Relaxed structures: TlAs

Films of TlAs with (110) faces were cut to different thicknesses. Each has the bulk's composition, and bare surfaces. The in-plane lattice was held at the bulk's, and all atoms relaxed.

TlAs (F-43m), relaxed in PBE (GPAW):
{"group": "F-43m", "cell": {"a": 6.341}, "sites": [["As", "4d", 0.25, 0.25, 0.75], ["Tl", "4a", 0, 0, 0]]}

The (110) surface of TlAs (F-43m), 6.7 Å film, relaxed in PBE (GPAW):
6
Lattice="6.3412 0 0 0 4.4839 0 0 0 17.4839" pbc="T T F"
As 1.551 0 6.259
Tl 2.944 2.242 6.89
Tl 0.299 0 8.742
As 4.979 2.242 8.742
Tl 2.944 2.242 10.594
As 1.551 0 11.225

The (110) surface of TlAs (F-43m), 9.0 Å film, relaxed in PBE (GPAW):
8
Lattice="6.3412 0 0 0 4.4839 0 0 0 19.7258" pbc="T T F"
As 1.615 0 6.209
Tl 2.905 2.242 7.057
Tl 0.098 0 8.487
As 4.893 2.242 8.896
As 1.722 0 10.829
Tl 3.269 2.242 11.239
Tl 6.076 0 12.669
As 4.786 2.242 13.517

The (110) surface of TlAs (F-43m), 11.2 Å film, relaxed in PBE (GPAW):
10
Lattice="6.3412 0 0 0 4.4839 0 0 0 21.9678" pbc="T T F"
As 1.523 0 6.251
Tl 2.863 2.242 6.983
Tl 0.154 0 8.638
As 4.899 2.242 8.772
As 1.647 0 10.984
Tl 3.253 2.242 10.984
As 4.899 2.242 13.196
Tl 0.154 0 13.33
Tl 2.863 2.242 14.984
As 1.523 0 15.717

The (110) surface of TlAs (F-43m), 13.5 Å film, relaxed in PBE (GPAW):
12
Lattice="6.3412 0 0 0 4.4839 0 0 0 24.2097" pbc="T T F"
As 1.545 0 6.225
Tl 2.86 2.242 7.023
Tl 0.1 0 8.557
As 4.871 2.242 8.841
As 1.654 0 10.887
Tl 3.237 2.242 11.105
Tl 0.067 0 13.105
As 4.825 2.242 13.323
As 1.7 0 15.369
Tl 3.271 2.242 15.653
Tl 6.03 0 17.187
As 4.716 2.242 17.985
